Crystal record: NiTi2S2Se2 (Cm)

The starting structure is that of FeTi2S4 (C2/m), with half of the S replaced by Se and Fe replaced by Ni in one ordered arrangement.

The geometry is from PBEsol (VASP, 450 eV cutoff) under symmetry constraints. Values from the machine-learned potential PET-OMat-S follow a separate relaxation.

Computing times, on virtual CPUs of a shared server
Method | k-points | One run
PBEsol (VASP) | 12×8×12 | 4.1 min on 8 CPUs
PET-OMat-S | n/a | under 1 s on 1 CPU
One run is the wall time to compute the 7-atom cell from scratch, at fixed geometry with those k-points, plus any analysis of its bands, orbitals and charges, which differs between methods.

The density of states is a broadened average over interpolated bands, and can be 20% or more from the value at the Fermi level itself. The properties listed below are for a state with no moment on Ni. The formation energy's elemental references include the S8 molecule. The k-mesh alone can make changes of about 3% in the density of states, so its trend here is hardly resolved.

The crystal is monoclinic (Cm). Its primitive cell in JSON:
{"lattice_angstrom": [[0.0, -3.4201, 0.0], [-2.7105, 0.0, 5.2465], [-3.6996, 1.7101, -5.2462]], "species": ["S", "S", "Ti", "Ti", "Ni", "Se", "Se"], "fractional": [[0.8764, 0.2032, 0.7527], [0.6246, 0.2902, 0.2491], [0.7474, 0.7485, 0.4947], [0.2516, 0.2365, 0.5031], [0.0059, 0.0396, 0.0117], [0.1082, 0.7667, 0.2165], [0.3861, 0.7153, 0.7721]]}

Property | Method and value
Formation energy (eV/atom) | PBEsol gives −1.125, PET-OMat-S gives −1.032
Volume per atom (Å³) | PBEsol gives 16.43, PET-OMat-S gives 17.31
Bulk modulus (GPa) | PET-OMat-S gives 80
Density of states at E_F (states/eV per atom) | PBEsol gives 0.38

It has no band gap in PBEsol, and the states at the Fermi level are mainly Ti d and Ni d. The tight-binding model GFN1-xTB disagrees on the density of states at E_F, giving 1.77 states/eV per atom.

At 0 K, PET-OMat-S finds no imaginary vibration in a supercell of 14 atoms.